Sc5InC3Se3 (Cm)

Sc5InC3Se3 was built from In2CSe (R3m; itself made from InAs by substitution) by replacing 83.3% of the In by Sc in an ordered pattern.

Structure relaxed by PBEsol in the program VASP. Relaxed separately: the machine-learned potential PET-OMat-S.

Computing times, on virtual CPUs of a shared server
Method | k-points | One run
PBEsol (VASP) | 5×5×4 | 3.6 min on 4 CPUs
PET-OMat-S | n/a | under 1 s on 1 CPU
One run is the wall time to compute the 12-atom cell from scratch, at fixed geometry with those k-points, plus any analysis of its bands, orbitals and charges, which differs between methods.

The cell's proportions changed by 90% as it relaxed. The formation energy's elemental references include diamond-cubic C.

{"space_group": "Cm (No. 8)", "abc_angstrom": [6.046, 10.468, 6.459], "angles": [90, 108.28, 90], "sites": [["C", "4b", 0.2375, 0.326, 0.5649], ["C", "2a", 0.2148, 0, 0.5648], ["Se", "4b", 0.2286, 0.1659, 0.0579], ["Se", "2a", 0.7248, 0, 0.0504], ["Sc", "4b", 0.4578, 0.1695, 0.7573], ["Sc", "2a", 0.9667, 0, 0.7576], ["Sc", "4b", 0.4942, 0.3337, 0.3596], ["In", "2a", 0.5077, 0, 0.3976]]}

Sc has 3 C at 2.23 to 2.39 and 3 Se at 2.71 to 2.76 Å; In has 3 C at 2.34 to 2.35 Å.

Method | Formation energy (eV/atom) | Volume per atom (Å³) | Bulk modulus (GPa)
PBEsol | −0.952 | 16.17 | n/a
PET-OMat-S | −0.923 | 16.76 | 108

It has no band gap in PBEsol.

At 0 K, PET-OMat-S finds no imaginary vibration at the zone centre.